Relaxed structures: Li2ZrMoO4

Biaxial strain was applied to Li2ZrMoO4 in the (0001) plane. Positive strain is tensile. Indices refer to the conventional cell of the ordered crystal (P-6m2). The atoms and the rest of the lattice relaxed, so that the only stress is the imposed one.

Li2ZrMoO4 (P-6m2), -3% biaxial strain in the (0001) plane, relaxed in PBEsol (Quantum ESPRESSO) (doubtful):
{"group": "P-6m2", "cell": {"a": 2.845, "c": 10.682}, "sites": [["Li", "2i", "2/3", "1/3", 0.2347], ["Mo", "1b", 0, 0, 0.5], ["O", "2g", 0, 0, 0.134], ["O", "2h", "1/3", "2/3", 0.3777], ["Zr", "1c", "1/3", "2/3", 0]]}

Li2ZrMoO4 (P-6m2), -1.5% biaxial strain in the (0001) plane, relaxed in PBEsol (Quantum ESPRESSO) (doubtful):
{"group": "P-6m2", "cell": {"a": 2.889, "c": 10.589}, "sites": [["Li", "2i", "2/3", "1/3", 0.2344], ["Mo", "1b", 0, 0, 0.5], ["O", "2g", 0, 0, 0.1338], ["O", "2h", "1/3", "2/3", 0.3796], ["Zr", "1c", "1/3", "2/3", 0]]}

Li2ZrMoO4 (P-6m2), +1.5% biaxial strain in the (0001) plane, relaxed in PBEsol (Quantum ESPRESSO) (doubtful):
{"group": "P-6m2", "cell": {"a": 2.977, "c": 10.427}, "sites": [["Li", "2i", "2/3", "1/3", 0.2335], ["Mo", "1b", 0, 0, 0.5], ["O", "2g", 0, 0, 0.133], ["O", "2h", "1/3", "2/3", 0.3841], ["Zr", "1c", "1/3", "2/3", 0]]}

Li2ZrMoO4 (P-6m2), +3% biaxial strain in the (0001) plane, relaxed in PBEsol (Quantum ESPRESSO) (doubtful):
{"group": "P-6m2", "cell": {"a": 3.021, "c": 10.354}, "sites": [["Li", "2i", "2/3", "1/3", 0.2341], ["Mo", "1b", 0, 0, 0.5], ["O", "2g", 0, 0, 0.1322], ["O", "2h", "1/3", "2/3", 0.3855], ["Zr", "1c", "1/3", "2/3", 0]]}

Li2ZrMoO4 (P-6m2), +3% biaxial strain in the (0001) plane, other dimensions held, relaxed in PBEsol (Quantum ESPRESSO) (doubtful):
{"group": "P-6m2", "cell": {"a": 3.021, "c": 10.504}, "sites": [["Li", "2i", "2/3", "1/3", 0.2318], ["Mo", "1b", 0, 0, 0.5], ["O", "2g", 0, 0, 0.1311], ["O", "2h", "1/3", "2/3", 0.3871], ["Zr", "1c", "1/3", "2/3", 0]]}
